Sc6Si2Te3Se (C2)

Sc6Si2Te3Se was built from Sc3SiSe2 (Immm) by replacing 75% of the Se by Te in an ordered pattern.

Structure relaxed by r2SCAN in our DFT code. Relaxed separately: PBEsol (our DFT code) and the machine-learned potential PET-MAD-S 1.6.

Computing times, on virtual CPUs of a shared AMD EPYC server
Method | k-points | One run
r2SCAN (our DFT code) | 5×5×5 | 1.8 min on 1 CPU
PBEsol (our DFT code) | 5×5×5 | 75 s on 1 CPU
r2SCAN+SOC (our DFT code) | 5×5×5 | 82 s on 4 CPUs
PET-MAD-S 1.6 | n/a | under 1 s on 1 CPU
One run is the wall time to compute the 12-atom cell from scratch, at fixed geometry with those k-points, plus any analysis of its bands, orbitals and charges, which differs between methods.

The density of states is a broadened average over interpolated bands, and can be 20% or more from the value at the Fermi level itself.

{"space_group": "C2 (No. 5)", "abc_angstrom": [6.93, 12.231, 6.924], "angles": [90, 109.34, 90], "sites": [["Si", "2b", 0, 0.2487, 0.5], ["Si", "2a", 0, 0.7532, 0], ["Sc", "4c", 0.258, 0.2447, 0.2571], ["Sc", "4c", 0.238, 0.6068, 0.2542], ["Sc", "4c", 0.2426, 0.397, 0.7425], ["Te", "2b", 0, 0.9249, 0.5], ["Te", "2a", 0, 0.42, 0], ["Se", "2b", 0, 0.5799, 0.5], ["Te", "2a", 0, 0.0764, 0]]}

Formation energy (eV/atom): r2SCAN gives −1.278, PBEsol gives −1.158, PET-MAD-S 1.6 gives −1.281
Volume per atom (Å³): r2SCAN gives 23.07, PBEsol gives 22.12, PET-MAD-S 1.6 gives 23.23
Bulk modulus (GPa): PBEsol gives 75, PET-MAD-S 1.6 gives 64
Density of states within 0.4 eV of E_F (states/eV per atom): r2SCAN gives 0.39, PBEsol gives 0.39

It has no band gap in r2SCAN, and the states at the Fermi level are mainly Sc d. LDA in the program GPAW has no result, as it didn't converge within the allowed steps.

At 0 K, r2SCAN finds no imaginary vibration at the zone centre. Its r2SCAN energy of mixing from Sc3SiSe2 and Sc3SiTe2 in the Immm structure is +12 meV/atom.